Relaxed structures: TaNb6Pd

In TaNb6Pd, every Ta atom was replaced by Mo or W. Each began in the structure of TaNb6Pd, and the atoms and the lattice relaxed within its symmetry.

TaNb6Pd (I4/mmm), relaxed in AM05 (VASP):
{"group": "I4/mmm", "cell": {"a": 4.612, "c": 13.0}, "sites": [["Nb", "4e", 0, 0, 0.2456], ["Nb", "8g", 0, 0.5, 0.1255], ["Pd", "2b", 0, 0, 0.5], ["Ta", "2a", 0, 0, 0]]}

TaNb6Pd (I4/mmm), relaxed in r2SCAN+rVV10 (VASP):
{"group": "I4/mmm", "cell": {"a": 4.627, "c": 13.065}, "sites": [["Nb", "4e", 0, 0, 0.245], ["Nb", "8g", 0, 0.5, 0.1258], ["Pd", "2b", 0, 0, 0.5], ["Ta", "2a", 0, 0, 0]]}

TaNb6Pd (I4/mmm), relaxed in TM (VASP):
{"group": "I4/mmm", "cell": {"a": 4.623, "c": 13.041}, "sites": [["Nb", "4e", 0, 0, 0.2455], ["Nb", "8g", 0, 0.5, 0.1257], ["Pd", "2b", 0, 0, 0.5], ["Ta", "2a", 0, 0, 0]]}

TaNb6Pd (I4/mmm), relaxed in HSE06 (our DFT code):
{"group": "I4/mmm", "cell": {"a": 4.619, "c": 13.091}, "sites": [["Nb", "4e", 0, 0, 0.2439], ["Nb", "8g", 0, 0.5, 0.1264], ["Pd", "2b", 0, 0, 0.5], ["Ta", "2a", 0, 0, 0]]}

TaNb6Pd (I4/mmm), relaxed in LDA (SIESTA):
{"group": "I4/mmm", "cell": {"a": 4.57, "c": 12.905}, "sites": [["Nb", "4e", 0, 0, 0.246], ["Nb", "8g", 0, 0.5, 0.1254], ["Pd", "2b", 0, 0, 0.5], ["Ta", "2a", 0, 0, 0]]}

MoNb6Pd (I4/mmm), relaxed in r2SCAN+rVV10 (VASP):
{"group": "I4/mmm", "cell": {"a": 4.587, "c": 13.071}, "sites": [["Mo", "2a", 0, 0, 0], ["Nb", "4e", 0, 0, 0.2472], ["Nb", "8g", 0, 0.5, 0.1235], ["Pd", "2b", 0, 0, 0.5]]}

MoNb6Pd (I4/mmm), relaxed in TM (VASP):
{"group": "I4/mmm", "cell": {"a": 4.583, "c": 13.052}, "sites": [["Mo", "2a", 0, 0, 0], ["Nb", "4e", 0, 0, 0.2474], ["Nb", "8g", 0, 0.5, 0.1234], ["Pd", "2b", 0, 0, 0.5]]}

MoNb6Pd (I4/mmm), relaxed in HSE06 (our DFT code):
{"group": "I4/mmm", "cell": {"a": 4.575, "c": 13.087}, "sites": [["Mo", "2a", 0, 0, 0], ["Nb", "4e", 0, 0, 0.2467], ["Nb", "8g", 0, 0.5, 0.1231], ["Pd", "2b", 0, 0, 0.5]]}

WNb6Pd (I4/mmm), relaxed in AM05 (VASP):
{"group": "I4/mmm", "cell": {"a": 4.581, "c": 12.97}, "sites": [["Nb", "4e", 0, 0, 0.2465], ["Nb", "8g", 0, 0.5, 0.1232], ["Pd", "2b", 0, 0, 0.5], ["W", "2a", 0, 0, 0]]}

WNb6Pd (I4/mmm), relaxed in TM (VASP):
{"group": "I4/mmm", "cell": {"a": 4.592, "c": 13.026}, "sites": [["Nb", "4e", 0, 0, 0.2466], ["Nb", "8g", 0, 0.5, 0.1235], ["Pd", "2b", 0, 0, 0.5], ["W", "2a", 0, 0, 0]]}

WNb6Pd (I4/mmm), relaxed in LDA (SIESTA):
{"group": "I4/mmm", "cell": {"a": 4.549, "c": 12.865}, "sites": [["Nb", "4e", 0, 0, 0.247], ["Nb", "8g", 0, 0.5, 0.1237], ["Pd", "2b", 0, 0, 0.5], ["W", "2a", 0, 0, 0]]}
